Relaxed structures: PtSbS

In PtSbS, every Sb atom was replaced by As or Bi. Each began in the structure of PtSbS, and the atoms and the lattice relaxed within its symmetry.

PtSbS (P213), relaxed in WC (GPAW):
{"group": "P2_13", "cell": {"a": 6.191}, "sites": [["Pt", "4a", 0.238, 0.738, 0.762], ["S", "4a", 0.1377, 0.3623, 0.6377], ["Sb", "4a", 0.1249, 0.8751, 0.3751]]}

PtSbS (P213), relaxed in BEEF-vdW (VASP):
{"group": "P2_13", "cell": {"a": 6.329}, "sites": [["Pt", "4a", 0.2431, 0.7431, 0.7569], ["S", "4a", 0.1382, 0.3618, 0.6382], ["Sb", "4a", 0.1292, 0.8708, 0.3708]]}

PtAsS (P213), relaxed in r2SCAN (our DFT code):
{"group": "P2_13", "cell": {"a": 5.989}, "sites": [["As", "4a", 0.1355, 0.8645, 0.3645], ["Pt", "4a", 0.2483, 0.2483, 0.2483], ["S", "4a", 0.1418, 0.3582, 0.6418]]}

PtAsS (P213), relaxed in PBEsol (our DFT code):
{"group": "P2_13", "cell": {"a": 5.939}, "sites": [["As", "4a", 0.1329, 0.8671, 0.3671], ["Pt", "4a", 0.2481, 0.7481, 0.7519], ["S", "4a", 0.1403, 0.3597, 0.6403]]}

PtAsS (P213), relaxed in WC (GPAW):
{"group": "P2_13", "cell": {"a": 5.957}, "sites": [["As", "4a", 0.1331, 0.8669, 0.3669], ["Pt", "4a", 0.2483, 0.7483, 0.7517], ["S", "4a", 0.1402, 0.3598, 0.6402]]}

PtAsS (P213), relaxed in BEEF-vdW (VASP):
{"group": "P2_13", "cell": {"a": 6.073}, "sites": [["As", "4a", 0.1361, 0.8639, 0.3639], ["Pt", "4a", 0.2481, 0.2481, 0.2481], ["S", "4a", 0.1418, 0.3582, 0.6418]]}

PtAsS (P213), relaxed in LAK (VASP):
{"group": "P2_13", "cell": {"a": 6.101}, "sites": [["As", "4a", 0.1388, 0.8612, 0.3612], ["Pt", "4a", 0.2417, 0.2417, 0.2417], ["S", "4a", 0.144, 0.356, 0.644]]}

PtAsS (P213), relaxed in HSE06 (our DFT code):
{"group": "P2_13", "cell": {"a": 5.961}, "sites": [["As", "4a", 0.1345, 0.8655, 0.3655], ["Pt", "4a", 0.2499, 0.2499, 0.2499], ["S", "4a", 0.1429, 0.3571, 0.6429]]}

PtBiS (P213), relaxed in PBEsol (our DFT code):
{"group": "P2_13", "cell": {"a": 6.289}, "sites": [["Bi", "4a", 0.1185, 0.8815, 0.3815], ["Pt", "4a", 0.226, 0.726, 0.774], ["S", "4a", 0.1357, 0.3643, 0.6357]]}

PtBiS (P213), relaxed in WC (GPAW):
{"group": "P2_13", "cell": {"a": 6.303}, "sites": [["Bi", "4a", 0.1193, 0.8807, 0.3807], ["Pt", "4a", 0.2272, 0.7272, 0.7728], ["S", "4a", 0.1356, 0.3644, 0.6356]]}

PtBiS (P213), relaxed in BEEF-vdW (VASP):
{"group": "P2_13", "cell": {"a": 6.453}, "sites": [["Bi", "4a", 0.1234, 0.8766, 0.3766], ["Pt", "4a", 0.2313, 0.7313, 0.7687], ["S", "4a", 0.1354, 0.3646, 0.6354]]}

PtBiS (P213), relaxed in LAK (VASP):
{"group": "P2_13", "cell": {"a": 6.507}, "sites": [["Bi", "4a", 0.1264, 0.8736, 0.3736], ["Pt", "4a", 0.2371, 0.7371, 0.7629], ["S", "4a", 0.1361, 0.3639, 0.6361]]}

PtBiS (P213), relaxed in HSE06 (our DFT code):
{"group": "P2_13", "cell": {"a": 6.319}, "sites": [["Bi", "4a", 0.1215, 0.8785, 0.3785], ["Pt", "4a", 0.2298, 0.7298, 0.7702], ["S", "4a", 0.1363, 0.3637, 0.6363]]}

PtAsS (P213), held on the lattice of PtSbS, relaxed in r2SCAN (our DFT code):
{"group": "P2_13", "cell": {"a": 6.245}, "sites": [["As", "4a", 0.1396, 0.8604, 0.3604], ["Pt", "4a", 0.2416, 0.2416, 0.2416], ["S", "4a", 0.1436, 0.3564, 0.6436]]}

PtAsS (P213), held on the lattice of PtSbS, relaxed in PBEsol (our DFT code):
{"group": "P2_13", "cell": {"a": 6.179}, "sites": [["As", "4a", 0.1367, 0.8633, 0.3633], ["Pt", "4a", 0.2466, 0.2466, 0.2466], ["S", "4a", 0.141, 0.359, 0.641]]}

PtAsS (P213), held on the lattice of PtSbS, relaxed in WC (GPAW):
{"group": "P2_13", "cell": {"a": 6.191}, "sites": [["As", "4a", 0.1368, 0.8632, 0.3632], ["Pt", "4a", 0.2466, 0.2466, 0.2466], ["S", "4a", 0.1411, 0.3589, 0.6411]]}

PtAsS (P213), held on the lattice of PtSbS, relaxed in BEEF-vdW (VASP):
{"group": "P2_13", "cell": {"a": 6.329}, "sites": [["As", "4a", 0.1404, 0.8596, 0.3596], ["Pt", "4a", 0.2414, 0.2414, 0.2414], ["S", "4a", 0.1441, 0.3559, 0.6441]]}

PtAsS (P213), held on the lattice of PtSbS, relaxed in LAK (VASP):
{"group": "P2_13", "cell": {"a": 6.388}, "sites": [["As", "4a", 0.1444, 0.8556, 0.3556], ["Pt", "4a", 0.2314, 0.2314, 0.2314], ["S", "4a", 0.1474, 0.3526, 0.6474]]}

PtAsS (P213), held on the lattice of PtSbS, relaxed in HSE06 (our DFT code):
{"group": "P2_13", "cell": {"a": 6.207}, "sites": [["As", "4a", 0.1388, 0.8612, 0.3612], ["Pt", "4a", 0.2439, 0.2439, 0.2439], ["S", "4a", 0.1444, 0.3556, 0.6444]]}
